Relaxed structures: BiSb3Se6

One point defect at a time was put into a sheet of BiSb3Se6: Bi-on-Sb antisite (site 1 of 3); Se vacancy (site 1 of 6); Se vacancy (site 4 of 6). The perfect cell has 20 atoms. Its lattice was held, and the atoms relaxed.

A neutral Bi-on-Sb antisite (site 1 of 3) in a sheet of BiSb3Se6, 20-atom cell, relaxed in PBEsol (VASP):
20
Lattice="0 -8.05 0 6.982 4.025 0 0 0 19.8479" pbc="T T F"
Se 1.241 -6.042 6.486
Se 4.58 -4.025 6.457
Se 1.241 -2.008 6.486
Se 4.57 0 6.481
Sb 2.344 -4.025 7.982
Bi 5.808 -2.011 8.087
Sb 2.351 0 8.055
Bi 5.808 2.011 8.087
Se 3.472 -6.025 9.943
Se 3.472 -2.025 9.943
Se 0.025 -4.025 9.967
Se 0.006 0 9.991
Sb 4.677 -4.025 11.802
Bi 4.656 0 11.787
Sb 1.151 -6.047 11.885
Sb 1.151 -2.003 11.885
Se 2.323 -4.025 13.386
Se 5.855 -2.08 13.392
Se 2.253 0 13.414
Se 5.855 2.08 13.392

A neutral Se vacancy (site 1 of 6) in a sheet of BiSb3Se6, 20-atom cell, relaxed in PBEsol (VASP):
19
Lattice="0 -8.05 0 6.982 4.025 0 0 0 19.8479" pbc="T T F"
Se 1.232 -6.055 6.526
Se 4.546 -4.025 6.508
Se 1.232 -1.995 6.526
Se 4.563 0 6.503
Sb 2.333 -4.025 8.027
Bi 5.809 -1.999 8.079
Sb 2.328 0 8.104
Bi 5.809 1.999 8.079
Se 3.47 -6.032 9.955
Se 3.47 -2.018 9.955
Se 0.011 0 9.994
Se 6.96 0 10.088
Sb 4.679 0 11.707
Sb 4.634 -4.025 11.844
Sb 1.21 -6.173 11.864
Sb 1.21 -1.877 11.864
Se 2.295 -4.025 13.314
Se 5.852 -2.004 13.297
Se 5.852 2.004 13.297

A neutral Se vacancy (site 4 of 6) in a sheet of BiSb3Se6, 20-atom cell, spin-polarized, relaxed in PBEsol (VASP):
19
Lattice="0 -8.05 0 6.982 4.025 0 0 0 19.8479" pbc="T T F"
Se 1.26 -6.037 6.52
Se 4.566 -4.028 6.497
Se 4.566 0.003 6.497
Se 1.212 -2.012 6.762
Sb 2.398 -4.094 8.093
Bi 5.817 -2.012 8.119
Sb 2.398 0.069 8.093
Bi 5.637 2.012 8.208
Se 3.495 -2.012 9.968
Se 6.98 0.016 9.99
Se 6.98 4.009 9.99
Sb 4.625 -4.139 11.703
Sb 4.625 0.114 11.703
Sb 1.257 -6.037 11.819
Sb 1.178 -2.012 11.836
Se 5.827 -2.012 13.098
Se 5.823 2.012 13.334
Se 2.338 -4.039 13.356
Se 2.338 0.014 13.356
